BiCu2InO4 (P2/m)

BiCu2InO4 was modelled from ScCu2InO4 (P2/m; itself made from CuInO2 by substitution) by replacing Sc by Bi.

How was it computed?
Structure relaxed by PBE in the program VASP. Also run on that structure: PBE+U (Quantum ESPRESSO; U = 5 eV on Cu 3d with ortho-atomic projectors) and LAK (VASP). Relaxed separately: the machine-learned potential MACE-MPA-0.

Computing times, on virtual CPUs of a shared server
Method | k-points | One run
PBE (VASP) | 5×8×5 | not given
PBE+U (Quantum ESPRESSO) | 5×8×5 | 5.5 min on 4 CPUs
LAK (VASP) | 5×8×5 | not given
MACE-MPA-0 | n/a | under 1 s on 1 CPU
One run is the wall time to compute the 8-atom cell from scratch, at fixed geometry with those k-points, plus any analysis of its bands, orbitals and charges, which differs between methods.

Spin-orbit coupling is left out of the properties listed below, though the crystal holds Bi.

What does the calculation predict?
Property | PBE | PBE+U | MACE-MPA-0 | LAK
Band gap (eV) | 1.33 | 1.73 | n/a | 1.71
Formation energy (eV/atom) | −0.997 | n/a | −1.121 | n/a
Volume per atom (Å³) | 15.94 | n/a | 15.74 | n/a
Bulk modulus (GPa) | 106 | n/a | 96 | n/a
Harmonic-mean electron mass (m_e) | 0.567 | 0.593 | n/a | 0.587
Harmonic-mean hole mass (m_e) | 1.37 | 1.28 | n/a | 1.23

In PBE the gap is indirect; the valence edge is mainly Cu d and O p.

What is known of its stability?
At 0 K, PBE finds no imaginary vibration at the zone centre, though MACE-MPA-0 finds it unstable, with imaginary vibration in a supercell of 64 atoms (down to 48i cm⁻¹).

Where are the atoms?
The crystal is monoclinic (P2/m). Its primitive cell in fractional coordinates:
a, b, c = 6.209, 3.531, 6.186 Å; α, β, γ = 90°, 109.87°, 90°
O 0.8708 0 0.6862
O 0.1292 0 0.3138
O 0.4111 0.5 0.6836
O 0.5889 0.5 0.3164
Bi 0 0.5 0.5
Cu 0 0 0
Cu 0.5 0.5 0
In 0.5 0 0.5

In has 6 O at 2.20 to 2.27 Å; Bi has 6 O at 2.39 to 2.42 Å.